Relaxed structures: Rb3NiO2

Films of Rb3NiO2 with (100) faces were cut to different thicknesses. Each has the bulk's composition, and bare surfaces. The in-plane lattice was held at the bulk's, and all atoms relaxed.

The (100) surface of Rb3NiO2 (P42/mnm), 6.2 Å film, spin-polarized, relaxed in r2SCAN:
12
Lattice="6.2934 0 0 0 7.2653 0 0 0 18.5806" pbc="T T F"
Rb 6.005 0 7.01
O 5.076 3.633 7.141
Rb 3.115 1.971 7.812
Rb 3.115 5.294 7.812
Ni 0.141 3.633 8.159
O 4.576 0 9.231
O 1.429 3.633 9.35
Ni 3.288 0 10.422
Rb 6.261 1.661 10.768
Rb 6.261 5.604 10.768
O 1.929 0 11.44
Rb 2.858 3.633 11.571

The (100) surface of Rb3NiO2 (P42/mnm), 6.2 Å film, spin-polarized, relaxed in PBEsol:
12
Lattice="6.2288 0 0 0 7.251 0 0 0 18.5806" pbc="T T F"
O 4.992 3.625 7.135
Rb 6.033 0 7.177
Rb 3.073 1.97 7.816
Rb 3.073 5.281 7.816
Ni 0.103 3.625 8.179
O 4.527 0 9.229
O 1.413 3.625 9.352
Ni 3.217 0 10.401
Rb 6.187 1.656 10.765
Rb 6.187 5.595 10.765
O 1.878 0 11.445
Rb 2.919 3.625 11.404

The (100) surface of Rb3NiO2 (P42/mnm), 9.3 Å film, spin-polarized, relaxed in r2SCAN:
18
Lattice="6.2934 0 0 0 7.2653 0 0 0 21.695" pbc="T T F"
Rb 5.633 0 7.283
O 4.502 3.633 7.261
Rb 2.686 1.854 7.727
Rb 2.686 5.411 7.727
Ni 5.991 3.633 8.088
O 1.126 3.633 9.088
O 4.169 0 9.418
Ni 3.147 0 10.848
Rb 0 1.696 10.848
Rb 3.147 3.633 10.848
Rb 0 5.569 10.848
O 2.125 0 12.277
O 5.168 3.633 12.607
Ni 0.302 3.633 13.607
Rb 3.607 1.854 13.968
Rb 3.607 5.411 13.968
Rb 0.661 0 14.412
O 1.791 3.633 14.434

The (100) surface of Rb3NiO2 (P42/mnm), 9.3 Å film, spin-polarized, relaxed in PBEsol:
18
Lattice="6.2288 0 0 0 7.251 0 0 0 21.695" pbc="T T F"
O 4.452 3.625 7.229
Rb 5.57 0 7.315
Rb 2.654 1.871 7.757
Rb 2.654 5.38 7.757
Ni 5.906 3.625 8.108
O 1.102 3.625 9.105
O 4.115 0 9.416
Ni 3.114 0 10.848
Rb 0 1.701 10.848
Rb 3.114 3.625 10.848
Rb 0 5.55 10.848
O 2.114 0 12.279
O 5.127 3.625 12.59
Ni 0.323 3.625 13.587
Rb 3.575 1.871 13.938
Rb 3.575 5.38 13.938
Rb 0.658 0 14.38
O 1.776 3.625 14.466

The (100) surface of Rb3NiO2 (P42/mnm), 12.5 Å film, spin-polarized, relaxed in r2SCAN:
24
Lattice="6.2934 0 0 0 7.2653 0 0 0 24.8094" pbc="T T F"
Rb 5.877 0 7.358
O 4.646 3.633 7.542
Rb 2.838 1.818 7.638
Rb 2.838 5.447 7.638
Ni 6.238 3.633 8.157
O 1.399 3.633 9.106
O 4.35 0 9.386
Rb 3.691 3.633 10.462
Ni 3.259 0 10.751
Rb 0.23 1.736 10.944
Rb 0.23 5.529 10.944
O 2.165 0 12.116
O 5.312 3.633 12.694
Rb 3.377 1.897 13.865
Rb 3.377 5.369 13.865
Ni 0.113 3.633 14.058
Rb 0.544 0 14.347
O 1.203 3.633 15.423
O 4.546 0 15.704
Ni 3.091 0 16.653
Rb 5.984 1.814 17.172
Rb 5.984 5.451 17.172
O 1.5 0 17.268
Rb 2.73 3.633 17.452

The (100) surface of Rb3NiO2 (P42/mnm), 12.5 Å film, spin-polarized, relaxed in PBEsol:
24
Lattice="6.2288 0 0 0 7.251 0 0 0 24.8094" pbc="T T F"
Rb 5.801 0 7.371
O 4.604 3.625 7.493
Rb 2.801 1.841 7.681
Rb 2.801 5.41 7.681
Ni 6.148 3.625 8.212
O 1.383 3.625 9.145
O 4.303 0 9.389
Rb 3.658 3.625 10.488
Ni 3.235 0 10.758
Rb 0.242 1.738 10.954
Rb 0.242 5.513 10.954
O 2.155 0 12.118
O 5.269 3.625 12.691
Rb 3.356 1.887 13.855
Rb 3.356 5.364 13.855
Ni 0.121 3.625 14.052
Rb 0.543 0 14.322
O 1.188 3.625 15.42
O 4.498 0 15.664
Ni 3.033 0 16.598
Rb 5.916 1.784 17.129
Rb 5.916 5.467 17.129
O 1.489 0 17.316
Rb 2.687 3.625 17.439
